Relaxed structures: Hf6Al2CN

One point defect at a time was put into Hf6Al2CN: Al vacancy; Hf vacancy (next to 1 C and 1 N); Al-on-Hf antisite (next to 1 C and 1 N). The perfect cell has 30 atoms. Its lattice was held, and the atoms relaxed.

A neutral Al vacancy in Hf6Al2CN (C2/m), 30-atom cell, relaxed in r2SCAN:
29
Lattice="4.996 5.6988 0.0081 -4.996 5.6988 0.0081 0 0.0127 8.93" pbc="T T T"
N -1.642 5.677 0.015
N 1.665 5.699 0.032
N 4.972 5.677 0.015
Hf 0.017 4.237 0.414
Hf 3.313 4.237 0.414
Hf -3.331 4.259 0.357
Hf -0.002 0.52 2.231
Al -1.714 2.835 2.211
Hf -1.664 6.219 2.24
Hf 1.665 6.24 2.235
Al 0.049 8.534 2.219
Hf 0.021 4.225 4.018
Hf 3.31 4.225 4.018
Hf -3.331 4.227 4.103
C -1.652 5.684 4.461
C 1.665 5.699 4.451
C -0.013 11.383 4.47
Hf -3.331 7.145 4.911
Hf -0.032 7.18 4.855
Hf 3.363 7.18 4.855
Al 0.003 2.908 6.722
Hf -1.677 5.203 6.709
Hf 1.665 5.25 6.711
Al 1.665 8.548 6.726
Al -1.669 8.607 6.73
Hf 0.012 10.902 6.717
Hf -3.331 7.151 8.567
Hf -0.03 7.171 8.589
Hf 3.36 7.171 8.589

A neutral Al vacancy in Hf6Al2CN (C2/m), 30-atom cell, relaxed in PBEsol:
29
Lattice="4.96 5.6609 0.0087 -4.96 5.6609 0.0087 0 0.0135 8.8982" pbc="T T T"
N -1.633 5.641 0.016
N 4.94 5.641 0.016
N 1.653 5.664 0.031
Hf -3.307 4.233 0.355
Hf 0.018 4.212 0.415
Hf 3.289 4.212 0.415
Hf 0.001 0.504 2.226
Al -1.706 2.816 2.203
Hf -1.654 6.165 2.234
Hf 1.653 6.188 2.229
Al 0.053 8.477 2.212
Hf 0.025 4.195 3.998
Hf 3.282 4.195 3.998
Hf -3.307 4.199 4.091
C -1.64 5.645 4.446
C 1.653 5.667 4.439
C -0.013 11.305 4.454
Hf -0.029 7.129 4.841
Hf 3.335 7.129 4.841
Hf -3.307 7.1 4.886
Al 0.002 2.89 6.698
Hf -1.661 5.188 6.685
Hf 1.653 5.225 6.687
Al 1.653 8.496 6.705
Al -1.655 8.551 6.707
Hf 0.008 10.849 6.693
Hf -3.307 7.102 8.544
Hf -0.027 7.116 8.56
Hf 3.334 7.116 8.56

A neutral Hf vacancy (next to 1 C and 1 N) in Hf6Al2CN (C2/m), 30-atom cell, relaxed in r2SCAN:
29
Lattice="4.996 5.6988 0.0081 -4.996 5.6988 0.0081 0 0.0127 8.93" pbc="T T T"
N -1.627 5.713 0.026
N 4.958 5.713 0.026
Hf -3.331 4.276 0.329
Hf 0.031 4.253 0.411
Hf 3.299 4.253 0.411
Hf 0.1 0.496 2.225
Al -1.758 2.777 2.219
Al 1.665 2.795 2.214
Hf -1.765 6.195 2.233
Al 0.093 8.476 2.228
Hf 0.023 4.245 4.043
Hf 3.307 4.245 4.043
Hf -3.331 4.264 4.12
C -1.623 5.72 4.456
C 1.665 5.678 4.511
C 4.954 5.72 4.456
Hf 0.045 7.169 4.835
Hf 3.286 7.169 4.835
Hf -3.331 7.201 4.866
Al -0.071 2.884 6.723
Hf 1.665 5.159 6.711
Hf -1.676 5.256 6.712
Al -1.595 8.583 6.731
Al 1.665 8.595 6.733
Hf 0.01 10.955 6.72
Hf -3.331 7.192 8.564
Hf 0.05 7.158 8.616
Hf 3.281 7.158 8.616
N 1.665 5.678 8.88

A neutral Hf vacancy (next to 1 C and 1 N) in Hf6Al2CN (C2/m), 30-atom cell, relaxed in PBEsol:
29
Lattice="4.96 5.6609 0.0087 -4.96 5.6609 0.0087 0 0.0135 8.8982" pbc="T T T"
N -1.62 5.674 0.025
N 4.926 5.674 0.025
Hf -3.307 4.249 0.323
Hf 0.032 4.228 0.402
Hf 3.274 4.228 0.402
Hf 0.087 0.477 2.22
Al -1.744 2.763 2.211
Al 1.653 2.774 2.206
Hf -1.74 6.138 2.229
Al 0.091 8.423 2.22
Hf 0.023 4.216 4.036
Hf 3.283 4.216 4.036
Hf -3.307 4.231 4.111
C -1.618 5.681 4.444
C 4.925 5.681 4.444
C 1.653 5.645 4.477
Hf 0.039 7.125 4.818
Hf 3.268 7.125 4.818
Hf -3.307 7.15 4.848
Al -0.06 2.866 6.7
Hf 1.653 5.149 6.681
Hf -1.655 5.232 6.688
Al -1.593 8.526 6.709
Al 1.653 8.533 6.71
Hf 0.001 10.893 6.696
Hf -3.307 7.136 8.54
Hf 0.047 7.107 8.586
Hf 3.26 7.107 8.586
N 1.653 5.643 8.862

A neutral Al-on-Hf antisite (next to 1 C and 1 N) in Hf6Al2CN (C2/m), 30-atom cell, relaxed in r2SCAN:
30
Lattice="4.996 5.6988 0.0081 -4.996 5.6988 0.0081 0 0.0127 8.93" pbc="T T T"
N -1.632 5.722 0.02
N 4.962 5.722 0.02
Hf -3.331 4.316 0.336
Hf 0.002 4.228 0.387
Hf 3.328 4.228 0.387
Hf -0.012 0.534 2.223
Al -1.812 2.811 2.214
Al 1.665 2.801 2.219
Hf -1.653 6.233 2.231
Al 0.147 8.51 2.222
Al 1.665 5.985 2.333
Hf -0.02 4.212 4.07
Hf 3.35 4.212 4.07
Hf -3.331 4.298 4.113
C 1.665 5.682 4.442
C -1.637 5.731 4.462
C 4.968 5.731 4.462
Hf 0.038 7.172 4.83
Hf 3.292 7.172 4.83
Hf -3.331 7.221 4.855
Al -0.066 2.874 6.719
Hf 1.665 5.163 6.694
Hf -1.668 5.258 6.71
Al -1.599 8.573 6.727
Al 1.665 8.597 6.728
Hf 0.003 10.957 6.718
Hf -3.331 7.212 8.578
Hf 0.047 7.155 8.617
Hf 3.284 7.155 8.617
N 1.665 5.683 8.898

A neutral Al-on-Hf antisite (next to 1 C and 1 N) in Hf6Al2CN (C2/m), 30-atom cell, relaxed in PBEsol:
30
Lattice="4.96 5.6609 0.0087 -4.96 5.6609 0.0087 0 0.0135 8.8982" pbc="T T T"
N -1.625 5.684 0.017
N 4.932 5.684 0.017
Hf -3.307 4.285 0.331
Hf 0.005 4.208 0.378
Hf 3.301 4.208 0.378
Hf -0.016 0.507 2.217
Al -1.778 2.803 2.207
Al 1.653 2.781 2.211
Hf -1.637 6.168 2.225
Al 0.125 8.464 2.215
Al 1.653 5.951 2.328
Hf -0.017 4.187 4.063
Hf 3.323 4.187 4.063
Hf -3.307 4.262 4.103
C 1.653 5.645 4.431
C -1.63 5.691 4.449
C 4.937 5.691 4.449
Hf 0.035 7.127 4.809
Hf 3.272 7.127 4.809
Hf -3.307 7.168 4.834
Al -0.059 2.853 6.695
Hf -1.653 5.235 6.686
Hf 1.653 5.153 6.666
Al -1.595 8.514 6.704
Al 1.653 8.533 6.704
Hf 0 10.896 6.694
Hf 0.044 7.106 8.591
Hf 3.263 7.106 8.591
Hf -3.307 7.153 8.555
N 1.653 5.646 8.861
